Crystal record: Ga2H2IBr3 (P3m1)

Ga2H2IBr3 was derived from Sc2H2ClBr3 (P3m1) by replacing Cl by I, then replacing Sc by Ga.

Method
r2SCAN+D3(BJ): meta-GGA DFT (our DFT code), gave the structure
rVV10: plane-wave DFT (our DFT code), relaxed for itself
SG4: plane-wave DFT (VASP), at the r2SCAN+D3(BJ) geometry

Computing times, on virtual CPUs of a shared AMD EPYC server
Method | k-points | One run
r2SCAN+D3(BJ) (our DFT code) | 12×12×3 | 65 s on 1 CPU
r2SCAN+D3(BJ) (GPAW) | 12×12×3 | not given
rVV10 (our DFT code) | 12×12×3 | 61 s on 1 CPU
SG4 (VASP) | 12×12×3 | not given
MS2 (GPAW) | 12×12×3 | not given
HSE06+D3(BJ) (VASP) | 7×7×2 | not given
HISS (our DFT code) | 7×7×2 | 74 s on 2 CPUs
One run is the wall time to compute the 8-atom cell from scratch, at fixed geometry with those k-points, plus any analysis of its bands, orbitals and charges, which differs between methods.

A machine-learned potential finds that this structure, once disturbed, distorts and gains at least 322 meV per atom. The formation energy's elemental references include the Br2 molecule and the I2 molecule. SG4 is a GGA for solids, built on the semiclassical atom's expansion to fourth order. The density of states is a broadened average over interpolated bands, and can be 20% or more from the value at the Fermi level itself.

Structure
data_Ga2H2IBr3
_symmetry_space_group_name_H-M 'P3m1'
_symmetry_Int_Tables_number 156
_cell_length_a 3.449
_cell_length_b 3.449
_cell_length_c 15.787
_cell_angle_alpha 90
_cell_angle_beta 90
_cell_angle_gamma 120
loop_
_atom_site_label
_atom_site_fract_x
_atom_site_fract_y
_atom_site_fract_z
H1 0.3333 0.6667 0.5111
H2 0.6667 0.3333 0.9867
I1 0.6667 0.3333 0.3324
Ga1 0 0 0.9872
Ga2 0 0 0.5461
Br1 0.3333 0.6667 0.1092
Br2 0.3333 0.6667 0.8644
Br3 0.6667 0.3333 0.6589

Properties
Property | r2SCAN+D3(BJ) | rVV10 | SG4
Formation energy (eV/atom) | −0.155 | −0.200 | n/a
Volume per atom (Å³) | 20.33 | 21.19 | n/a
Density of states at E_F (states/eV per atom) | 0.30 | 0.54 | 0.39

It has no band gap in r2SCAN+D3(BJ), and the states at the Fermi level are mainly I p and Br p.

Stability
At 0 K, rVV10 finds it unstable, with imaginary vibration at the zone centre (down to 523i cm⁻¹).